Relaxed structures: Mo4SSe7

One point defect at a time was put into Mo4SSe7: Mo interstitial; H interstitial. The perfect cell has 36 atoms. Its lattice was held, and the atoms relaxed.

Mo4SSe7 (P3m1), relaxed in r2SCAN+rVV10:
{"group": "P3m1", "cell": {"a": 3.288, "c": 26.025}, "sites": [["Mo", "1b", "1/3", "2/3", 0.1257], ["Mo", "1b", "1/3", "2/3", 0.6208], ["Mo", "1c", "2/3", "1/3", 0.3779], ["Mo", "1c", "2/3", "1/3", 0.8735], ["S", "1c", "2/3", "1/3", 0.5628], ["Se", "1b", "1/3", "2/3", 0.314], ["Se", "1b", "1/3", "2/3", 0.4418], ["Se", "1b", "1/3", "2/3", 0.8096], ["Se", "1b", "1/3", "2/3", 0.9375], ["Se", "1c", "2/3", "1/3", 0.0618], ["Se", "1c", "2/3", "1/3", 0.1896], ["Se", "1c", "2/3", "1/3", 0.6851]]}

Mo4SSe7 (P3m1), relaxed in rVV10:
{"group": "P3m1", "cell": {"a": 3.338, "c": 26.077}, "sites": [["Mo", "1b", "1/3", "2/3", 0.1257], ["Mo", "1b", "1/3", "2/3", 0.6205], ["Mo", "1c", "2/3", "1/3", 0.378], ["Mo", "1c", "2/3", "1/3", 0.8734], ["S", "1c", "2/3", "1/3", 0.562], ["Se", "1b", "1/3", "2/3", 0.3131], ["Se", "1b", "1/3", "2/3", 0.443], ["Se", "1b", "1/3", "2/3", 0.8085], ["Se", "1b", "1/3", "2/3", 0.9384], ["Se", "1c", "2/3", "1/3", 0.0608], ["Se", "1c", "2/3", "1/3", 0.1907], ["Se", "1c", "2/3", "1/3", 0.6859]]}

A neutral Mo interstitial in Mo4SSe7 (P3m1), 36-atom cell, spin-polarized, relaxed in r2SCAN+rVV10:
{"group": "P31m", "cell": {"a": 5.695, "c": 26.025}, "sites": [["Mo", "1a", 0, 0, 0.747], ["Mo", "3c", 0, 0.3321, 0.8845], ["Mo", "3c", 0, 0.3333, 0.3743], ["Mo", "3c", 0, 0.6667, 0.1292], ["Mo", "3c", 0, 0.6684, 0.6098], ["S", "3c", 0, 0.3337, 0.5525], ["Se", "3c", 0, 0.3333, 0.193], ["Se", "3c", 0, 0.3333, 0.0655], ["Se", "3c", 0, 0.3356, 0.6754], ["Se", "3c", 0, 0.6651, 0.8192], ["Se", "3c", 0, 0.6667, 0.438], ["Se", "3c", 0, 0.6667, 0.3105], ["Se", "3c", 0, 0.6667, 0.9482]]}

A neutral Mo interstitial in Mo4SSe7 (P3m1), 36-atom cell, spin-polarized, relaxed in rVV10 (doubtful):
{"group": "P31m", "cell": {"a": 5.781, "c": 26.077}, "sites": [["Mo", "1a", 0, 0, 0.747], ["Mo", "3c", 0, 0.3333, 0.3748], ["Mo", "3c", 0, 0.3337, 0.8832], ["Mo", "3c", 0, 0.6666, 0.6106], ["Mo", "3c", 0, 0.6667, 0.1289], ["S", "3c", 0, 0.3322, 0.5528], ["Se", "3c", 0, 0.3333, 0.1937], ["Se", "3c", 0, 0.3334, 0.0642], ["Se", "3c", 0, 0.3337, 0.678], ["Se", "3c", 0, 0.6664, 0.8165], ["Se", "3c", 0, 0.6666, 0.4395], ["Se", "3c", 0, 0.6667, 0.3101], ["Se", "3c", 0, 0.6676, 0.9478]]}

A neutral H interstitial in Mo4SSe7 (P3m1), 36-atom cell, relaxed in r2SCAN+rVV10:
{"group": "P31m", "cell": {"a": 5.695, "c": 26.025}, "sites": [["H", "1a", 0, 0, 0.8737], ["Mo", "3c", 0, 0.3333, 0.3778], ["Mo", "3c", 0, 0.3334, 0.8736], ["Mo", "3c", 0, 0.6667, 0.1257], ["Mo", "3c", 0, 0.6667, 0.6207], ["S", "3c", 0, 0.3333, 0.5628], ["Se", "3c", 0, 0.3332, 0.0618], ["Se", "3c", 0, 0.3332, 0.6851], ["Se", "3c", 0, "1/3", 0.1897], ["Se", "3c", 0, 0.6612, 0.939], ["Se", "3c", 0, 0.6612, 0.8082], ["Se", "3c", 0, 0.6667, 0.3139], ["Se", "3c", 0, 0.6667, 0.4418]]}

A neutral H interstitial in Mo4SSe7 (P3m1), 36-atom cell, relaxed in rVV10:
{"group": "P31m", "cell": {"a": 5.781, "c": 26.077}, "sites": [["H", "1a", 0, 0, 0.8736], ["Mo", "3c", 0, 0.3333, 0.378], ["Mo", "3c", 0, 0.3333, 0.8735], ["Mo", "3c", 0, 0.6666, 0.126], ["Mo", "3c", 0, 0.6666, 0.6201], ["S", "3c", 0, 0.3333, 0.5617], ["Se", "3c", 0, 0.3332, 0.6856], ["Se", "3c", 0, 0.3332, 0.061], ["Se", "3c", 0, 0.3333, 0.191], ["Se", "3c", 0, 0.6608, 0.94], ["Se", "3c", 0, 0.6609, 0.807], ["Se", "3c", 0, 0.6667, 0.3131], ["Se", "3c", 0, 0.6667, 0.4429]]}
